Relaxed structures: BaMgIn3

One point defect at a time was put into BaMgIn3: In vacancy (5-fold site); C interstitial. The perfect cell has 25 atoms. Its lattice was held, and the atoms relaxed.

BaMgIn3 (I4mm), relaxed in r2SCAN (VASP):
{"group": "I4mm", "cell": {"a": 4.848, "c": 12.583}, "sites": [["Ba", "2a", 0, 0, 0.9993], ["In", "2a", 0, 0, 0.6098], ["In", "4b", 0, 0.5, 0.251], ["Mg", "2a", 0, 0, 0.3826]]}

BaMgIn3 (I4mm), relaxed in PBEsol (Quantum ESPRESSO):
{"group": "I4mm", "cell": {"a": 4.785, "c": 12.472}, "sites": [["Ba", "2a", 0, 0, 0.9992], ["In", "2a", 0, 0, 0.6096], ["In", "4b", 0, 0.5, 0.2506], ["Mg", "2a", 0, 0, 0.3836]]}

A neutral In vacancy (5-fold site) in BaMgIn3 (I4mm), 25-atom cell, relaxed in r2SCAN (VASP):
{"group": "I4", "cell": {"a": 10.84, "c": 12.583}, "sites": [["Ba", "2a", 0, 0, 0.986], ["Ba", "8c", 0.0978, 0.6963, 0.5003], ["In", "4b", 0, 0.5, 0.2437], ["In", "8c", 0.0915, 0.1836, 0.2642], ["In", "8c", 0.1026, 0.2043, 0.7429], ["In", "8c", 0.1033, 0.7001, 0.8858], ["Mg", "2a", 0, 0, 0.6204], ["Mg", "8c", 0.0951, 0.712, 0.1186]]}

A neutral In vacancy (5-fold site) in BaMgIn3 (I4mm), 25-atom cell, relaxed in PBEsol (Quantum ESPRESSO):
{"group": "I4", "cell": {"a": 10.699, "c": 12.472}, "sites": [["Ba", "2a", 0, 0, 0.9909], ["Ba", "8c", 0.098, 0.6892, 0.5011], ["In", "4b", 0, 0.5, 0.2468], ["In", "8c", 0.0894, 0.1821, 0.2735], ["In", "8c", 0.096, 0.1918, 0.7365], ["In", "8c", 0.103, 0.7042, 0.8865], ["Mg", "2a", 0, 0, 0.5748], ["Mg", "8c", 0.0993, 0.714, 0.1226]]}

A neutral C interstitial in BaMgIn3 (I4mm), 25-atom cell, relaxed in r2SCAN (VASP):
26
Lattice="2.4239 -7.2717 -6.2915 -2.4239 7.2717 -6.2915 7.2717 2.4239 -6.2915" pbc="T T T"
In 7.258 -0.031 -15.821
In 4.726 2.387 -15.729
Mg 7.254 2.39 -14.181
Ba 4.848 0 -12.681
Ba 4.837 4.831 -12.731
In 2.435 -2.341 -11.346
In 7.261 2.341 -11.346
In 2.424 7.272 -11.269
In 7.212 -2.45 -11.178
In 2.484 2.45 -11.178
In 4.788 -2.411 -9.458
In 2.441 -0.016 -9.488
In 7.254 0.016 -9.488
In 0 2.424 -9.469
In 4.907 2.411 -9.458
In 2.546 4.885 -9.438
Mg 0.018 4.882 -7.89
Mg 4.848 0 -7.81
Mg 4.582 -4.851 -7.746
C 2.424 -4.848 -7.653
Mg 5.114 4.851 -7.746
Ba 2.434 2.441 -6.44
Ba 2.42 -7.208 -6.291
Ba 2.428 -2.487 -6.291
In 0 2.424 -3.538
In 2.438 0.031 -3.238

A neutral C interstitial in BaMgIn3 (I4mm), 25-atom cell, relaxed in PBEsol (Quantum ESPRESSO):
26
Lattice="2.3924 -7.1772 -6.2358 -2.3924 7.1772 -6.2358 7.1772 2.3924 -6.2358" pbc="T T T"
In 7.178 -0.03 -15.684
In 4.668 2.362 -15.593
Mg 7.16 2.364 -14.046
Ba 4.785 0 -12.574
Ba 4.777 4.77 -12.611
In 2.407 -2.304 -11.251
In 7.162 2.304 -11.251
In 2.392 7.177 -11.163
In 7.116 -2.418 -11.094
In 2.453 2.418 -11.094
In 4.726 -2.383 -9.375
In 2.412 -0.009 -9.407
In 7.157 0.009 -9.407
In 0 2.392 -9.401
In 4.844 2.383 -9.375
In 2.509 4.815 -9.357
Mg 0.017 4.814 -7.81
Mg 4.551 -4.791 -7.674
Mg 4.785 0 -7.723
Mg 5.019 4.791 -7.674
C 2.392 -4.785 -7.574
Ba 2.401 2.407 -6.375
Ba 2.387 -7.123 -6.232
Ba 2.398 -2.447 -6.232
In 0 2.392 -3.51
In 2.392 0.03 -3.212
